Crystal record: MnMoS4Cl (P4/nmm)

This crystal was modelled from FeMoO4Cl (P4/nmm) by replacing O by S, then replacing Fe by Mn.

Structure relaxed by rVV10 in our DFT code. Relaxed separately: r2SCAN+rVV10 (our DFT code).

Computing times, on virtual CPUs of a shared AMD EPYC server
Method | k-points | One run
rVV10 (our DFT code) | 4×4×6 | 2.3 min on 1 CPU
r2SCAN+rVV10 (our DFT code) | 4×4×6 | 81 s on 2 CPUs
HSE06 (our DFT code) | 4×4×6 | 2.9 min on 12 CPUs
r2SCANh (our DFT code) | 2×2×3 | 2.7 min on 2 CPUs
PBEsol+DMFT (w2dynamics) | 6×4×4 | not given
One run is the wall time to compute the 14-atom cell from scratch, at fixed geometry with those k-points, plus any analysis of its bands, orbitals and charges, which differs between methods. DMFT's k-points and times are for primitive cells, which can have fewer atoms, and one run covers its bands and all the iterations of its loop.

The formation energy's elemental references include antiferromagnetic fcc Mn and the S8 molecule. Bulk MnMoS4Cl was computed with one antiparallel order, which can lower its symmetry. At its relaxed geometry under rVV10, the parallel order ends about 25 meV per magnetic atom higher, and no other order was tried. The geometry comes from the rVV10 functional, which tends to make lattice constants too large, by up to about 3%.

The crystal is tetragonal (P4/nmm). Its primitive cell in extended XYZ format, in Å:
14
Lattice="8.0299 0 0 0 8.0299 0 0 0 5.4202" pbc="T T T"
S 4.015 2.3 1.402
S 0 1.715 4.018
S 1.715 0 1.402
S 2.3 4.015 4.018
S 4.015 5.73 1.402
S 0 6.315 4.018
S 6.315 0 1.402
S 5.73 4.015 4.018
Cl 4.015 0 3.976
Cl 0 4.015 1.445
Mn 4.015 0 0.784
Mn 0 4.015 4.636
Mo 0 0 0
Mo 4.015 4.015 0

Formation energy (eV/atom): rVV10 gives −0.554, r2SCAN+rVV10 gives −0.641
Volume per atom (Å³): rVV10 gives 24.96, r2SCAN+rVV10 gives 24.77
Bulk modulus (GPa): rVV10 gives 30, r2SCAN+rVV10 gives 29
Shear modulus (GPa): rVV10 gives 14, r2SCAN+rVV10 gives 14

It has no band gap in rVV10. It has none in HSE06 either. The hybrid r2SCANh in the program VASP has no result, as it ends with partly filled bands, in which exact exchange at long range can trap a run. Dynamical mean-field theory (PBEsol+DMFT in w2dynamics; U = 6.8 eV and J = 0.76 eV on Mn d; U = 3.7 eV and J = 0.53 eV on Mo d; a static U of 4 eV on Cl p and 3 eV on S p) describes the paramagnet at 600 K. Such results depend on U and J, and some true Mott insulators stay metals. The paramagnet is a metal whose carriers scatter off the localised d electrons of Mn, so no mass enhancement is given. It has unscreened d moments of up to 4.1 μB.

At 0 K, rVV10 finds it unstable, with imaginary vibration at the zone centre (down to 79i cm⁻¹).